Relaxed structures: NbWCr2N2

Biaxial strain was applied to NbWCr2N2 in the (100) plane. Positive strain is tensile. The atoms and the rest of the lattice relaxed, so that the only stress is the imposed one.

NbWCr2N2 (P4/nmm), -1.5% biaxial strain in the (100) plane, relaxed in PBE:
{"group": "Pmmn", "origin": 2, "cell": {"a": 2.953, "b": 3.033, "c": 14.454}, "sites": [["Cr", "2b", 0.25, 0.75, 0.0438], ["Cr", "2b", 0.25, 0.75, 0.5458], ["N", "2b", 0.25, 0.75, 0.1852], ["N", "2b", 0.25, 0.75, 0.6814], ["Nb", "2b", 0.25, 0.75, 0.838], ["W", "2b", 0.25, 0.75, 0.3397]]}

NbWCr2N2 (P4/nmm), -0.75% biaxial strain in the (100) plane, relaxed in PBE:
{"group": "Pmmn", "origin": 2, "cell": {"a": 2.975, "b": 3.016, "c": 14.564}, "sites": [["Cr", "2b", 0.25, 0.75, 0.0439], ["Cr", "2b", 0.25, 0.75, 0.546], ["N", "2b", 0.25, 0.75, 0.1851], ["N", "2b", 0.25, 0.75, 0.6813], ["Nb", "2b", 0.25, 0.75, 0.8381], ["W", "2b", 0.25, 0.75, 0.3399]]}

NbWCr2N2 (P4/nmm), +0.75% biaxial strain in the (100) plane, relaxed in PBE:
{"group": "Pmmn", "origin": 2, "cell": {"a": 2.981, "b": 3.02, "c": 14.785}, "sites": [["Cr", "2b", 0.25, 0.75, 0.0439], ["Cr", "2b", 0.25, 0.75, 0.5466], ["N", "2b", 0.25, 0.75, 0.1849], ["N", "2b", 0.25, 0.75, 0.681], ["Nb", "2b", 0.25, 0.75, 0.8384], ["W", "2b", 0.25, 0.75, 0.3402]]}

NbWCr2N2 (P4/nmm), +1.5% biaxial strain in the (100) plane, relaxed in PBE:
{"group": "Pmmn", "origin": 2, "cell": {"a": 2.965, "b": 3.043, "c": 14.895}, "sites": [["Cr", "2b", 0.25, 0.75, 0.044], ["Cr", "2b", 0.25, 0.75, 0.5468], ["N", "2b", 0.25, 0.75, 0.1847], ["N", "2b", 0.25, 0.75, 0.6808], ["Nb", "2b", 0.25, 0.75, 0.8386], ["W", "2b", 0.25, 0.75, 0.3405]]}

NbWCr2N2 (P4/nmm), +1.5% biaxial strain in the (100) plane, other dimensions held, relaxed in PBE:
{"group": "Pmmn", "origin": 2, "cell": {"a": 2.998, "b": 3.043, "c": 14.895}, "sites": [["Cr", "2b", 0.25, 0.75, 0.044], ["Cr", "2b", 0.25, 0.75, 0.5468], ["N", "2b", 0.25, 0.75, 0.1845], ["N", "2b", 0.25, 0.75, 0.6806], ["Nb", "2b", 0.25, 0.75, 0.8384], ["W", "2b", 0.25, 0.75, 0.3403]]}
